Relaxed structures: Ni3CuAl4

The amount of Ga in Ni3CuAl4 was varied, by putting it in place of one Al atom (14-fold site) in cells of 32 and 8 atoms. In each cell the atoms and the lattice relaxed.

Ni3CuAl4 (R-3m), relaxed in MS2 (VASP):
{"group": "R-3m", "cell": {"a": 4.068, "c": 19.951}, "sites": [["Al", "6c", 0, 0, 0.1232], ["Al", "6c", 0, 0, 0.3733], ["Cu", "3b", 0, 0, 0.5], ["Ni", "3a", 0, 0, 0], ["Ni", "6c", 0, 0, 0.2498]]}

Ga substituting for Al (14-fold site) in Ni3CuAl4 (R-3m), 6.25% Ga, relaxed in PBEsol (VASP):
{"group": "R3m", "cell": {"a": 8.154, "c": 19.992}, "sites": [["Al", "3a", 0, 0, 0.377], ["Al", "3a", 0, 0, 0.6232], ["Al", "3a", 0, 0, 0.8731], ["Al", "9b", 0, 0.5, 0.1268], ["Al", "9b", 0, 0.5, 0.6231], ["Al", "9b", 0.0009, 0.5005, 0.3767], ["Al", "9b", 0.167, 0.3341, 0.2067], ["Cu", "3a", 0, 0, 0.9999], ["Cu", "9b", 0.0003, 0.5001, 0], ["Ga", "3a", 0, 0, 0.1269], ["Ni", "3a", 0, 0, 0.2508], ["Ni", "3a", 0, 0, 0.5], ["Ni", "3a", 0, 0, 0.7496], ["Ni", "9b", 0.0005, 0.5002, 0.5], ["Ni", "9b", 0.1668, 0.3335, 0.5837], ["Ni", "9b", 0.1668, 0.3337, 0.0828]]}

Ga substituting for Al (14-fold site) in Ni3CuAl4 (R-3m), 25% Ga, relaxed in PBEsol (VASP):
8
Lattice="2.0393 3.5321 0 -2.0393 3.5321 0 0 -2.3547 6.6683" pbc="T T T"
Ga 0 2.355 0.797
Ni 0 4.709 1.683
Al 0 0 2.474
Cu 0 2.355 3.337
Al 0 4.709 4.204
Ni 0 0 4.986
Al 0 2.355 5.862
Ni 0 4.709 6.664

Ga substituting for Al (14-fold site) in Ni3CuAl4 (R-3m), 25% Ga, relaxed in MS2 (VASP):
8
Lattice="2.0353 3.5252 0 -2.0353 3.5252 0 0 -2.3502 6.6518" pbc="T T T"
Ga 0 2.35 0.797
Ni 0 4.7 1.674
Al 0 0 2.467
Cu 0 2.35 3.328
Al 0 4.7 4.192
Ni 0 0 4.98
Al 0 2.35 5.848
Ni 0 4.7 6.648
